Computed properties of K3MgZn2As3O12 (C2)

K3MgZn2As3O12 was modelled from NaMgAsO4 (I-4) by replacing Na by K, then replacing 66.7% of the Mg by Zn in an ordered pattern.

The geometry is from HSE06 (VASP, 520 eV cutoff) under symmetry constraints. Values from r2SCAN (VASP) and the machine-learned potential MACE-MPA-0 follow a separate relaxation.

Computing times, on virtual CPUs of a shared Intel Xeon server
Method | k-points | One run
HSE06 (VASP) | 2×2×2 | 5 min on 16 CPUs
r2SCAN (VASP) | 4×4×4 | 3.6 min on 12 CPUs
DD-RSH-CAM (VASP) | 2×2×2 | 3.9 min on 16 CPUs
MACE-MPA-0 | n/a | under 1 s on 1 CPU
One run is the wall time to compute the 21-atom cell from scratch, at fixed geometry with those k-points, plus any analysis of its bands, orbitals and charges, which differs between methods. One run of DD-RSH-CAM (VASP) leaves out the run for its permittivity. Semilocal runs correct the energies, forces and stresses of HSE06 (VASP) for a coarse k-mesh, and a single run's time leaves them out.

The HSE06 k-mesh is coarse, which can put its gap about 0.1 eV off.

Monoclinic, C2 (No. 5), with a = 17.674 Å, b = 7.878 Å, c = 5.585 Å, β = 108.4°
O 4c (0.2576, 0.469, 0.639), 4c (0.4075, 0.462, 0.015), 4c (0.0751, 0.463, 0.689), 4c (0.2942, 0.698, 0.026), 4c (0.1287, 0.207, 0.346), 4c (0.0360, 0.701, 0.310)
K 4c (0.3334, 0.331, 0.334), 2a (0, 0.337, 0)
Zn 4c (0.1671, 0.334, 0.664)
Mg 2a (0, 0.833, 0)
As 4c (0.1672, 0.084, 0.165), 2b (0, 0.582, 1/2)

K has 4 O at 2.68 to 2.73 Å; Mg has 4 O at 1.95 Å; Zn has 4 O at 1.96 Å.

Property | HSE06 | r2SCAN | MACE-MPA-0
Band gap (eV) | 5.30 | 4.00 | n/a
Formation energy (eV/atom) | −1.774 | −1.860 | −1.819
Volume per atom (Å³) | 17.57 | 17.30 | 18.13
Bulk modulus (GPa) | n/a | n/a | 46
Harmonic-mean electron mass (m_e) | n/a | 0.491 | n/a

The hybrid DD-RSH-CAM in the program VASP disagrees on the band gap, giving 8.25 eV.

At 0 K, MACE-MPA-0 finds no imaginary vibration in a supercell of 42 atoms.